Relaxed structures: TaNbWC3

A uniaxial stress strained TaNbWC3 along [0001]. Positive strain is tensile. The atoms and the rest of the lattice relaxed, so that the only stress is the imposed one.

TaNbWC3 (P3m1), -0.75% uniaxial strain along [0001], relaxed in r2SCAN (VASP):
{"group": "P3m1", "cell": {"a": 3.146, "c": 7.621}, "sites": [["C", "1a", 0, 0, 0.5024], ["C", "1b", "1/3", "2/3", 0.8376], ["C", "1c", "2/3", "1/3", 0.1596], ["Nb", "1b", "1/3", "2/3", 0.3308], ["Ta", "1c", "2/3", "1/3", 0.6687], ["W", "1a", 0, 0, 0.0009]]}

TaNbWC3 (P3m1), -0.75% uniaxial strain along [0001], relaxed in PBEsol (GPAW):
{"group": "P3m1", "cell": {"a": 3.126, "c": 7.569}, "sites": [["C", "1a", 0, 0, 0.5013], ["C", "1b", "1/3", "2/3", 0.8383], ["C", "1c", "2/3", "1/3", 0.1602], ["Nb", "1b", "1/3", "2/3", 0.3309], ["Ta", "1c", "2/3", "1/3", 0.6685], ["W", "1a", 0, 0, 0.0008]]}

TaNbWC3 (P3m1), -1.5% uniaxial strain along [0001], relaxed in r2SCAN (VASP):
{"group": "P3m1", "cell": {"a": 3.153, "c": 7.563}, "sites": [["C", "1a", 0, 0, 0.5023], ["C", "1b", "1/3", "2/3", 0.8377], ["C", "1c", "2/3", "1/3", 0.1596], ["Nb", "1b", "1/3", "2/3", 0.3305], ["Ta", "1c", "2/3", "1/3", 0.6689], ["W", "1a", 0, 0, 0.001]]}

TaNbWC3 (P3m1), -1.5% uniaxial strain along [0001], relaxed in PBEsol (GPAW):
{"group": "P3m1", "cell": {"a": 3.133, "c": 7.512}, "sites": [["C", "1a", 0, 0, 0.5012], ["C", "1b", "1/3", "2/3", 0.8383], ["C", "1c", "2/3", "1/3", 0.1602], ["Nb", "1b", "1/3", "2/3", 0.3306], ["Ta", "1c", "2/3", "1/3", 0.6687], ["W", "1a", 0, 0, 0.0009]]}

TaNbWC3 (P3m1), -2.25% uniaxial strain along [0001], relaxed in r2SCAN (VASP):
{"group": "P3m1", "cell": {"a": 3.161, "c": 7.505}, "sites": [["C", "1a", 0, 0, 0.5023], ["C", "1b", "1/3", "2/3", 0.8377], ["C", "1c", "2/3", "1/3", 0.1597], ["Nb", "1b", "1/3", "2/3", 0.3302], ["Ta", "1c", "2/3", "1/3", 0.6691], ["W", "1a", 0, 0, 0.0011]]}

TaNbWC3 (P3m1), -2.25% uniaxial strain along [0001], relaxed in PBEsol (GPAW):
{"group": "P3m1", "cell": {"a": 3.14, "c": 7.454}, "sites": [["C", "1a", 0, 0, 0.5012], ["C", "1b", "1/3", "2/3", 0.8384], ["C", "1c", "2/3", "1/3", 0.1602], ["Nb", "1b", "1/3", "2/3", 0.3304], ["Ta", "1c", "2/3", "1/3", 0.6689], ["W", "1a", 0, 0, 0.0009]]}

TaNbWC3 (P3m1), -2.25% uniaxial strain along [0001], other dimensions held, relaxed in r2SCAN (VASP):
{"group": "P3m1", "cell": {"a": 3.139, "c": 7.505}, "sites": [["C", "1a", 0, 0, 0.5022], ["C", "1b", "1/3", "2/3", 0.8377], ["C", "1c", "2/3", "1/3", 0.1598], ["Nb", "1b", "1/3", "2/3", 0.3304], ["Ta", "1c", "2/3", "1/3", 0.6689], ["W", "1a", 0, 0, 0.001]]}

TaNbWC3 (P3m1), -2.25% uniaxial strain along [0001], other dimensions held, relaxed in PBEsol (GPAW):
{"group": "P3m1", "cell": {"a": 3.119, "c": 7.454}, "sites": [["C", "1a", 0, 0, 0.5011], ["C", "1b", "1/3", "2/3", 0.8383], ["C", "1c", "2/3", "1/3", 0.1604], ["Nb", "1b", "1/3", "2/3", 0.3306], ["Ta", "1c", "2/3", "1/3", 0.6687], ["W", "1a", 0, 0, 0.0009]]}
